Relaxed structures: Sr2TiHfO6

In Sr2TiHfO6, every Ti atom was replaced by Zr, Nb, Ru or Sn. Each began in the structure of Sr2TiHfO6, and the atoms and the lattice relaxed within its symmetry.

Sr2ZrHfO6 (Amm2), unstable to distortion according to a learned potential, relaxed in PBE (VASP):
{"group": "Amm2", "cell": {"a": 8.308, "b": 5.872, "c": 5.904}, "sites": [["Hf", "2a", 0, 0, 0.5013], ["O", "4c", 0.2484, 0, 0.4825], ["O", "4d", 0, 0.2452, 0.2392], ["O", "4e", 0.5, 0.242, 0.2336], ["Sr", "4c", 0.2485, 0, 0.0238], ["Zr", "2b", 0.5, 0, 0.5003]]}

Sr2NbHfO6 (P4/mmm), unstable to distortion according to a learned potential, relaxed in PBE (VASP):
{"group": "P4/mmm", "cell": {"a": 4.098, "c": 8.213}, "sites": [["Hf", "1a", 0, 0, 0], ["Nb", "1b", 0, 0, 0.5], ["O", "2e", 0, 0.5, 0.5], ["O", "2f", 0, 0.5, 0], ["O", "2g", 0, 0, 0.253], ["Sr", "2h", 0.5, 0.5, 0.2522]]}

Sr2RuHfO6 (P4/mmm), spin-polarized, unstable to distortion according to a learned potential, relaxed in PBE (VASP):
{"group": "P4/mmm", "cell": {"a": 4.059, "c": 8.106}, "sites": [["Hf", "1a", 0, 0, 0], ["O", "2e", 0, 0.5, 0.5], ["O", "2f", 0, 0.5, 0], ["O", "2g", 0, 0, 0.2551], ["Ru", "1b", 0, 0, 0.5], ["Sr", "2h", 0.5, 0.5, 0.259]]}

Sr2SnHfO6 (P4/mmm), unstable to distortion according to a learned potential, relaxed in PBE (VASP):
{"group": "P4/mmm", "cell": {"a": 4.135, "c": 8.211}, "sites": [["Hf", "1a", 0, 0, 0], ["O", "2e", 0, 0.5, 0.5], ["O", "2f", 0, 0.5, 0], ["O", "2g", 0, 0, 0.2509], ["Sn", "1b", 0, 0, 0.5], ["Sr", "2h", 0.5, 0.5, 0.2526]]}
